Hexagonal Cr5BSi3 from first principles

The starting structure is Materials Project mp-1189692.

Method
VASP relaxed the atoms and the lattice in PBE, with PBE PAW potentials (B, Si, Cr_pv), a 520 eV cutoff, Gaussian smearing of 0.1 eV and 5×5×6 k-points along the computed cell's own vectors. The spins are collinear and spin–orbit coupling is left out, so no moment has an orbital part. An atom's moment is the part within a sphere round it, so the atoms' moments needn't add up to the cell's. In a test, such moments on V to Ni lay typically 0.2 to 0.4 μB from measured ordered moments. In a test, a search of spin orders like the one below ended with antiparallel spins for three in four known antiferromagnets, and with parallel ones for seven in eight ferromagnets.

Computing times, on virtual CPUs of a shared server
Method | k-points | Work | Runs | Total CPU time
PBE (VASP) | 5×5×6 | 1 cell of 18 atoms, relaxed | 4 | 79 min
A total includes any relaxation, mostly from another method's geometry, and further runs for band edges, spin states, other properties or references, whose cells and meshes can differ.

The PBE formation energy is against the pure elements, each relaxed by the same method, and has no fitted corrections. In a test on known compounds, such values lay typically 0.05 eV per atom from measured enthalpies, and over 0.18 in one case of ten. It doesn't show whether the crystal is stable against other compounds.

Structure
The crystal is hexagonal (P63/mcm). Its 18-atom cell in POSCAR format:
Cr5BSi3
1.0
7.005 0 0
-3.5025 6.0665 0
0 0 4.7075
B Si Cr
2 6 10
Direct
0 0 0.5
0 0 0
0.4006 0.4006 0.25
0.5994 0 0.25
0 0.5994 0.25
0.5994 0.5994 0.75
0.4006 0 0.75
0 0.4006 0.75
0.6667 0.3333 0.5
0.3333 0.6667 0.5
0.3333 0.6667 0
0.6667 0.3333 0
0.7539 0.7539 0.25
0.2461 0 0.25
0 0.2461 0.25
0.2461 0.2461 0.75
0.7539 0 0.75
0 0.7539 0.75

Spin moments in μB, in the same order of atoms:
PBE: −0.05 −0.05 −0.04 −0.04 −0.04 −0.04 −0.04 −0.04 0.60 0.60 0.60 0.60 0.75 0.75 0.75 0.75 0.75 0.75

Results
Property | Method and value
Net spin moment of the 18-atom cell | PBE gives 6.69 μB
Formation energy | PBE gives −0.333 eV/atom
Volume | PBE gives 11.11 Å³ per atom

In PBE the state given has parallel spins, and no gap or one of under 0.1 eV. Its spins started with sizes of 3 μB on Cr. The crystal was first relaxed from a start with parallel spins, and two other patterns of signs were then tried at that geometry. The first state is the one given. The nearest other had antiparallel spins that cancel, and lay 10 meV per atom of Cr above it. An order that wasn't tried may lie lower. The relaxation kept the symmetry of the atoms and their starting spins. Any distortions of under 0.02 Å were then averaged out.